Relaxed structures: Pb2ZrTiO6

One point defect at a time was put into Pb2ZrTiO6: O vacancy (next to 2 Ti); H interstitial. The perfect cell has 30 atoms. Its lattice was held, and the atoms relaxed.

A neutral O vacancy (next to 2 Ti) in Pb2ZrTiO6 (Pm), 30-atom cell, relaxed in r2SCAN (VASP):
29
Lattice="-4.2985 -4.0299 -0.0648 0.1202 0 -7.9747 4.2985 -8.0597 0.0648" pbc="T T T"
O -1.743 -6.022 -7.977
O -1.736 -2.034 -7.974
Pb -0.288 -4.051 -7.763
O 0.43 -10.091 -6.061
O -1.888 -8.12 -6.096
Ti -2.15 -6.243 -6.1
O 0.37 -6.166 -6.062
O 0.41 -1.876 -6.062
Ti 2.187 -9.861 -6.035
O 2.566 -8.01 -6.029
Ti 2.13 -6.063 -6.036
Pb -0.339 -4.051 -4.382
O -1.799 -6.022 -4.212
O -1.793 -2.034 -4.214
O 2.53 -6.066 -4.121
Pb -0.218 -8.109 -4.019
Pb 4.16 -7.971 -4.031
O 0.226 -9.986 -2.076
O -1.832 -8.075 -2.107
O 0.131 -6.245 -2.077
Zr -2.178 -6.034 -2.112
O -1.819 -4.035 -2.107
Zr -2.05 -2.019 -2.11
O 0.163 -1.9 -2.077
O 2.556 -8.033 -2.041
Zr 2.072 -6.049 -2.048
Pb -0.276 -8.109 -0.148
Pb 4.099 -7.971 -0.003
O 2.467 -6.066 0.037

A neutral H interstitial in Pb2ZrTiO6 (Pm), 30-atom cell, spin-polarized, relaxed in r2SCAN (VASP):
31
Lattice="-4.2985 -4.0299 -0.0648 0.1202 0 -7.9747 4.2985 -8.0597 0.0648" pbc="T T T"
Pb -0.142 -4.072 -7.961
Pb -0.142 -8.053 -7.938
Pb 4.172 -8.078 -7.734
O 0.391 -10.079 -6.062
O -1.72 -8.039 -6.094
Ti -2.107 -6.008 -6.099
O 0.41 -5.968 -6.062
O -1.766 -4.001 -6.094
O 0.382 -1.91 -6.062
Ti 2.191 -10.098 -6.035
O 2.557 -7.994 -6.029
Ti 2.192 -5.977 -6.035
Pb 4.12 -8.078 -4.276
Pb -0.199 -8.053 -4.202
O -1.686 -6.04 -4.167
Pb -0.199 -4.072 -4.179
O -1.687 -1.948 -4.183
O 2.559 -5.977 -4.116
H 0.213 -11.019 -2.076
O 0.306 -10.053 -2.075
O -1.61 -8.045 -2.104
Zr -2.059 -6.026 -2.111
O 0.205 -5.893 -2.076
O -1.852 -3.99 -2.107
O 0.25 -2.091 -2.076
Zr -1.831 -1.941 -2.107
O 2.65 -7.966 -2.04
Zr 2.149 -5.983 -2.047
O -1.748 -6.04 -0.044
O 2.497 -5.977 0.033
O -1.749 -1.948 -0.028

A neutral H interstitial in Pb2ZrTiO6 (Pm), 30-atom cell, spin-polarized, relaxed in PBEsol (VASP) (doubtful):
31
Lattice="-4.2635 -4.0118 -0.0643 0.1197 0 -7.9398 4.2635 -8.0236 0.0643" pbc="T T T"
O -1.622 -1.947 -7.957
Pb -0.121 -8.016 -7.897
Pb -0.122 -4.036 -7.929
Pb 4.158 -8.02 -7.701
O -1.73 -7.991 -6.067
Ti -2.079 -5.992 -6.073
O -1.772 -3.986 -6.068
O 0.381 -10.021 -6.035
Ti 2.177 -10.039 -6.008
O 2.515 -7.974 -6.003
O 0.375 -5.955 -6.036
Ti 2.158 -5.958 -6.009
O 0.385 -1.929 -6.035
Pb 4.106 -8.02 -4.257
Pb -0.177 -8.016 -4.19
O -1.694 -6.014 -4.163
Pb -0.179 -4.036 -4.158
O -1.679 -1.947 -4.175
O 2.545 -5.957 -4.098
H 0.21 -10.981 -2.067
O 0.3 -9.997 -2.066
O -1.561 -8.006 -2.094
Zr -2.031 -5.997 -2.101
O 0.197 -5.831 -2.067
O -1.898 -3.971 -2.099
O 0.244 -2.155 -2.067
Zr -1.813 -1.929 -2.098
O 2.671 -7.927 -2.03
Zr 2.146 -5.947 -2.038
O -1.757 -6.014 -0.03
O 2.483 -5.957 0.033
